Computed properties of TiNbN2O (Fmm2)

This crystal was modelled from AlNbN2O (Cm; itself made from Si2N2O by substitution) by replacing Al by Ti.

Method
Structure relaxed by PBE in the program Quantum ESPRESSO. Relaxed separately: the machine-learned potential SevenNet-l3i5.

Computing times, on virtual CPUs of a shared server
Method | k-points | One run
PBE (Quantum ESPRESSO) | 6×6×6 | 1.9 min on 4 CPUs
r2SCAN (VASP) | 6×6×6 | not given
SevenNet-l3i5 | n/a | under 1 s on 1 CPU
One run is the wall time to compute the 10-atom cell from scratch, at fixed geometry with those k-points, plus any analysis of its bands, orbitals and charges, which differs between methods.

The cell's proportions changed by 39% as it relaxed. The density of states is a broadened average over interpolated bands, and can be 20% or more from the value at the Fermi level itself. The orbitals' densities at the program's own Fermi level add up to more than the PBE density of states. Two such values in three are over 10% too low, and some by half.

Structure
data_TiNbN2O
_symmetry_space_group_name_H-M 'Fmm2'
_symmetry_Int_Tables_number 42
_cell_length_a 5.5
_cell_length_b 9.961
_cell_length_c 11.21
_cell_angle_alpha 90
_cell_angle_beta 90
_cell_angle_gamma 90
loop_
_atom_site_label
_atom_site_fract_x
_atom_site_fract_y
_atom_site_fract_z
N1 0.25 0.25 0.2487
N2 0.25 0.25 0.4962
O1 0 0 0.1346
O2 0 0 0.8668
Ti1 0 0.3152 0.373
Nb1 0 0.1894 0.1241

Properties
Method | Formation energy (eV/atom) | Volume per atom (Å³) | Bulk modulus (GPa) | Density of states within 0.4 eV of E_F (states/eV per atom)
PBE | −1.656 | 15.35 | n/a | 0.28
SevenNet-l3i5 | −1.587 | 15.53 | 156 | n/a

It has no band gap in PBE, and the states at the Fermi level are mainly Ti d and Nb d.

Stability
At 0 K, SevenNet-l3i5 finds no imaginary vibration in a supercell of 80 atoms.